Relaxed structures: Hf6In2N

One point defect at a time was put into Hf6In2N: In vacancy; Hf vacancy. The perfect cell has 36 atoms. Its lattice was held, and the atoms relaxed.

Hf6In2N (Fm-3m), relaxed in r2SCAN+D3(BJ):
{"group": "Fm-3m", "cell": {"a": 8.846}, "sites": [["Hf", "24e", 0, 0, 0.2553], ["In", "8c", 0.25, 0.25, 0.25], ["N", "4a", 0, 0, 0]]}

A neutral In vacancy in Hf6In2N (Fm-3m), 36-atom cell, relaxed in r2SCAN:
{"group": "P-43m", "cell": {"a": 8.884}, "sites": [["Hf", "12i", 0.0048, 0.2518, 0.2518], ["Hf", "12i", 0.2501, 0.2501, 0.496], ["In", "1b", 0.5, 0.5, 0.5], ["In", "3c", 0, 0.5, 0.5], ["In", "3d", 0, 0, 0.5], ["N", "4e", 0.2464, 0.2464, 0.7536]]}

A neutral In vacancy in Hf6In2N (Fm-3m), 36-atom cell, relaxed in PBEsol:
{"group": "P-43m", "cell": {"a": 8.815}, "sites": [["Hf", "12i", 0.0034, 0.2503, 0.2503], ["Hf", "12i", 0.2494, 0.2494, 0.4952], ["In", "1b", 0.5, 0.5, 0.5], ["In", "3c", 0, 0.5, 0.5], ["In", "3d", 0, 0, 0.5], ["N", "4e", 0.2489, 0.2489, 0.7511]]}

A neutral In vacancy in Hf6In2N (Fm-3m), 36-atom cell, relaxed in r2SCAN+D3(BJ):
{"group": "P-43m", "cell": {"a": 8.846}, "sites": [["Hf", "12i", 0.0048, 0.2514, 0.2514], ["Hf", "12i", 0.25, 0.25, 0.4957], ["In", "1b", 0.5, 0.5, 0.5], ["In", "3c", 0, 0.5, 0.5], ["In", "3d", 0, 0, 0.5], ["N", "4e", 0.2468, 0.2468, 0.7532]]}

A neutral Hf vacancy in Hf6In2N (Fm-3m), 36-atom cell, relaxed in r2SCAN:
{"group": "P4mm", "cell": {"a": 8.884, "c": 8.884}, "sites": [["Hf", "1a", 0, 0, 0.2519], ["Hf", "1a", 0, 0, 0.7472], ["Hf", "1b", 0.5, 0.5, 0.272], ["Hf", "2c", 0, 0.5, 0.2397], ["Hf", "2c", 0, 0.5, 0.755], ["Hf", "4e", 0, 0.2432, 0.4985], ["Hf", "4e", 0, 0.2566, 0.9993], ["Hf", "4f", 0.2485, 0.5, 0.5077], ["Hf", "4f", 0.2526, 0.5, 0.9905], ["In", "4d", 0.248, 0.248, 0.7496], ["In", "4d", 0.2522, 0.2522, 0.25], ["N", "1a", 0, 0, 0.9977], ["N", "1b", 0.5, 0.5, 0.0217], ["N", "2c", 0, 0.5, 0.496]]}

A neutral Hf vacancy in Hf6In2N (Fm-3m), 36-atom cell, relaxed in PBEsol:
{"group": "P4mm", "cell": {"a": 8.815, "c": 8.815}, "sites": [["Hf", "1a", 0, 0, 0.2511], ["Hf", "1a", 0, 0, 0.7464], ["Hf", "1b", 0.5, 0.5, 0.2708], ["Hf", "2c", 0, 0.5, 0.241], ["Hf", "2c", 0, 0.5, 0.7541], ["Hf", "4e", 0, 0.2442, 0.498], ["Hf", "4e", 0, 0.2562, 0.0001], ["Hf", "4f", 0.2496, 0.5, 0.509], ["Hf", "4f", 0.2526, 0.5, 0.9901], ["In", "4d", 0.2476, 0.2476, 0.7499], ["In", "4d", 0.2529, 0.2529, 0.2498], ["N", "1a", 0, 0, 0.997], ["N", "1b", 0.5, 0.5, 0.0193], ["N", "2c", 0, 0.5, 0.4965]]}

A neutral Hf vacancy in Hf6In2N (Fm-3m), 36-atom cell, relaxed in r2SCAN+D3(BJ):
{"group": "P4mm", "cell": {"a": 8.846, "c": 8.846}, "sites": [["Hf", "1a", 0, 0, 0.252], ["Hf", "1a", 0, 0, 0.7469], ["Hf", "1b", 0.5, 0.5, 0.2719], ["Hf", "2c", 0, 0.5, 0.2396], ["Hf", "2c", 0, 0.5, 0.755], ["Hf", "4e", 0, 0.2433, 0.4984], ["Hf", "4e", 0, 0.2566, 0.9995], ["Hf", "4f", 0.2492, 0.5, 0.5086], ["Hf", "4f", 0.2525, 0.5, 0.99], ["In", "4d", 0.2479, 0.2479, 0.7497], ["In", "4d", 0.2524, 0.2524, 0.25], ["N", "1a", 0, 0, 0.9977], ["N", "1b", 0.5, 0.5, 0.0212], ["N", "2c", 0, 0.5, 0.4958]]}
